Relaxed structures: CrSi2

In CrSi2, one Cr atom in 9 was replaced by Te or Pb. All runs used one cell of 27 atoms, in which the atoms and the lattice relaxed.

CrSi2 (P6222), relaxed in r2SCAN+SOC (our DFT code):
{"group": "P6_222", "cell": {"a": 4.365, "c": 6.314}, "sites": [["Cr", "3c", 0, 0.5, "2/3"], ["Si", "6i", 0.1661, 0.3323, 0]]}

Te substituting for Cr in CrSi2 (P6222), 1 in 9, relaxed in r2SCAN (our DFT code):
27
Lattice="-6.7451 3.8892 0.0421 -6.7381 -3.8771 -0.0104 4.4792 0.0394 6.4053" pbc="T T T"
Si -8.687 -1.48 0.031
Te -10.782 -0.149 0.149
Si -6.72 2.641 0.054
Cr -5.673 -1.891 2.109
Si -3.458 -0.618 2.124
Si -5.674 0.741 2.111
Si -1.212 0.7 2.14
Cr -3.412 1.949 2.126
Si -7.89 -0.583 2.159
Cr -7.951 1.983 2.231
Si -5.804 3.301 2.242
Si -10.049 0.761 2.376
Si -5.637 -0.636 4.106
Cr -3.469 -1.873 4.254
Si -1.161 -0.586 4.254
Si -3.446 0.649 4.274
Si -7.929 0.696 4.301
Si 1.08 0.722 4.269
Cr -5.67 2.02 4.271
Cr -1.179 1.95 4.258
Si -3.437 3.21 4.324
Si -2.179 -2.659 6.366
Si -0.07 -1.228 6.38
Cr 2.181 0.036 6.401
Cr -2.286 0.064 6.403
Si -0.08 1.138 6.368
Si -4.321 1.506 6.414

Te substituting for Cr in CrSi2 (P6222), 1 in 9, relaxed in PBEsol (our DFT code):
27
Lattice="-6.7376 3.886 0.043 -6.7315 -3.8756 -0.0105 4.4741 0.0408 6.4041" pbc="T T T"
Si -8.696 -1.471 0.019
Te -10.794 -0.134 0.132
Si -6.712 2.635 0.057
Cr -5.662 -1.894 2.106
Si -3.447 -0.612 2.126
Si -5.671 0.738 2.115
Si -1.203 0.692 2.138
Cr -3.415 1.953 2.128
Si -7.887 -0.587 2.152
Cr -7.937 1.981 2.232
Si -5.774 3.289 2.248
Si -10.047 0.761 2.367
Si -5.626 -0.643 4.107
Cr -3.462 -1.871 4.25
Si -1.165 -0.59 4.256
Si -7.921 0.69 4.293
Si -3.439 0.651 4.277
Si 1.08 0.716 4.27
Cr -1.176 1.949 4.256
Cr -5.664 2.012 4.285
Si -3.434 3.21 4.325
Si -2.185 -2.648 6.364
Si -0.065 -1.222 6.387
Cr 2.176 0.038 6.401
Cr -2.281 0.064 6.404
Si -0.076 1.152 6.37
Si -4.319 1.499 6.423

Te substituting for Cr in CrSi2 (P6222), 1 in 9, relaxed in LDA (GPAW):
27
Lattice="-6.7036 3.8659 0.0443 -6.6973 -3.8551 -0.0085 4.4498 0.0401 6.3673" pbc="T T T"
Si -8.642 -1.468 0.021
Si -6.68 2.62 0.054
Te -10.734 -0.149 0.151
Cr -5.634 -1.882 2.097
Si -7.843 -0.583 2.143
Si -3.43 -0.608 2.113
Si -5.643 0.738 2.104
Si -1.204 0.692 2.127
Cr -3.396 1.942 2.114
Cr -7.899 1.971 2.222
Si -5.756 3.276 2.239
Si -9.992 0.763 2.362
Si -5.602 -0.636 4.087
Cr -3.444 -1.858 4.229
Si -1.162 -0.585 4.232
Si 1.077 0.717 4.245
Cr -1.172 1.939 4.232
Si -3.424 0.648 4.254
Si -7.874 0.69 4.274
Cr -5.637 2.004 4.258
Si -3.42 3.191 4.298
Si -2.171 -2.639 6.331
Si -0.067 -1.225 6.348
Si -0.08 1.137 6.331
Cr 2.162 0.038 6.363
Cr -2.271 0.065 6.369
Si -4.301 1.494 6.386

Te substituting for Cr in CrSi2 (P6222), 1 in 9, relaxed in r2SCAN+SOC (our DFT code):
27
Lattice="-6.7447 3.8888 0.0419 -6.7378 -3.8771 -0.0104 4.479 0.0393 6.4067" pbc="T T T"
Si -8.685 -1.481 0.031
Te -10.779 -0.15 0.148
Si -6.718 2.64 0.053
Cr -5.672 -1.892 2.109
Si -3.457 -0.618 2.124
Si -5.674 0.741 2.112
Si -1.213 0.699 2.14
Cr -3.411 1.948 2.127
Si -7.89 -0.583 2.159
Cr -7.952 1.983 2.232
Si -5.804 3.301 2.243
Si -10.05 0.761 2.377
Si -5.637 -0.636 4.106
Cr -3.468 -1.872 4.255
Si -1.162 -0.586 4.255
Si -3.446 0.649 4.275
Si -7.929 0.696 4.301
Si 1.079 0.722 4.27
Cr -1.179 1.95 4.257
Cr -5.67 2.02 4.272
Si -3.437 3.209 4.325
Si -2.177 -2.66 6.368
Si -0.07 -1.228 6.382
Cr 2.179 0.037 6.401
Cr -2.286 0.065 6.405
Si -0.08 1.138 6.37
Si -4.32 1.507 6.416

Pb substituting for Cr in CrSi2 (P6222), 1 in 9, relaxed in r2SCAN (our DFT code):
27
Lattice="-6.6833 3.9331 -0.0761 -6.6833 -3.9331 -0.0761 4.5291 0 6.4779" pbc="T T T"
Si -8.903 -1.377 -0.096
Si -4.456 -1.029 -0.051
Pb -11.139 0.24 -0.127
Si -4.456 1.311 -0.051
Cr -2.192 -0.01 -0.006
Si -8.75 1.41 -0.031
Cr -5.538 -1.947 2.03
Si -7.759 -0.752 2.015
Si -3.332 -0.657 2.111
Si -1.036 0.61 2.129
Si -5.552 0.655 2.079
Cr -7.7 1.981 2.111
Si -9.846 0.666 2.183
Cr -3.337 1.899 2.155
Si -5.534 3.162 2.224
Si -7.902 0.666 4.041
Si -5.531 -0.771 4.076
Cr -3.365 -1.953 4.189
Si -3.346 0.61 4.248
Cr -1.045 1.899 4.221
Si -1.05 -0.657 4.266
Si 1.17 0.655 4.297
Cr -5.527 1.986 4.27
Si -3.306 3.181 4.285
Si -2.315 -2.523 6.332
Cr -2.19 -0.01 6.383
Si -2.162 2.556 6.396

Pb substituting for Cr in CrSi2 (P6222), 1 in 9, relaxed in PBEsol (our DFT code):
27
Lattice="-6.6813 3.9284 -0.0731 -6.6813 -3.9284 -0.0731 4.5248 0 6.4807" pbc="T T T"
Si -8.881 -1.377 -0.087
Pb -11.136 0.179 -0.122
Si -4.454 -1.07 -0.049
Cr -2.196 -0.008 -0.009
Si -4.454 1.277 -0.049
Si -8.765 1.404 -0.026
Cr -5.531 -1.95 2.036
Si -7.757 -0.741 2.025
Si -3.328 -0.65 2.112
Si -1.04 0.615 2.127
Si -5.556 0.664 2.078
Cr -7.701 1.989 2.114
Si -9.859 0.679 2.184
Cr -3.339 1.902 2.154
Si -5.54 3.172 2.241
Si -5.525 -0.756 4.07
Si -7.887 0.679 4.054
Cr -3.364 -1.939 4.196
Cr -1.045 1.902 4.229
Si -1.055 -0.65 4.271
Si -3.343 0.615 4.256
Si 1.173 0.664 4.305
Cr -5.534 1.978 4.275
Si -3.308 3.187 4.285
Si -2.3 -2.525 6.336
Cr -2.187 -0.008 6.392
Si -2.184 2.551 6.398

Pb substituting for Cr in CrSi2 (P6222), 1 in 9, relaxed in LDA (GPAW):
27
Lattice="-6.6388 3.9095 -0.076 -6.6388 -3.9095 -0.076 4.4993 0 6.4432" pbc="T T T"
Si -8.841 -1.369 -0.092
Si -4.426 -1.035 -0.051
Pb -11.065 0.229 -0.127
Si -4.426 1.3 -0.051
Cr -2.179 -0.009 -0.011
Si -8.697 1.404 -0.031
Cr -5.495 -1.942 2.018
Si -7.707 -0.748 2.005
Si -3.301 -0.652 2.098
Si -1.03 0.606 2.114
Si -5.52 0.652 2.067
Cr -3.316 1.888 2.144
Cr -7.652 1.974 2.095
Si -9.795 0.669 2.171
Si -5.494 3.144 2.215
Si -7.835 0.669 4.019
Si -5.497 -0.766 4.05
Cr -3.34 -1.935 4.171
Si -1.052 -0.652 4.244
Si -3.323 0.606 4.228
Cr -1.036 1.888 4.198
Cr -5.496 1.968 4.248
Si 1.167 0.652 4.275
Si -3.284 3.161 4.261
Si -2.294 -2.506 6.297
Cr -2.174 -0.009 6.353
Si -2.15 2.541 6.358

Pb substituting for Cr in CrSi2 (P6222), 1 in 9, relaxed in r2SCAN+SOC (our DFT code):
27
Lattice="-6.6784 3.9324 -0.0786 -6.6784 -3.9324 -0.0786 4.5282 0 6.4756" pbc="T T T"
Si -8.919 -1.367 -0.104
Si -4.452 -0.976 -0.052
Pb -11.131 0.326 -0.131
Si -4.452 1.366 -0.052
Cr -2.186 -0.011 -0.006
Si -8.724 1.414 -0.041
Cr -5.536 -1.947 2.026
Si -7.753 -0.762 2.004
Si -3.323 -0.669 2.11
Si -5.542 0.638 2.082
Si -1.032 0.6 2.131
Cr -7.697 1.963 2.105
Si -9.839 0.644 2.181
Cr -3.331 1.894 2.158
Si -5.517 3.143 2.199
Si -7.894 0.644 4.032
Si -5.538 -0.789 4.093
Cr -3.358 -1.969 4.188
Si -3.345 0.6 4.24
Cr -1.045 1.894 4.213
Si -1.054 -0.669 4.261
Si 1.166 0.638 4.289
Cr -5.519 1.986 4.266
Si -3.302 3.17 4.288
Si -2.331 -2.518 6.333
Cr -2.191 -0.011 6.377
Si -2.135 2.566 6.396
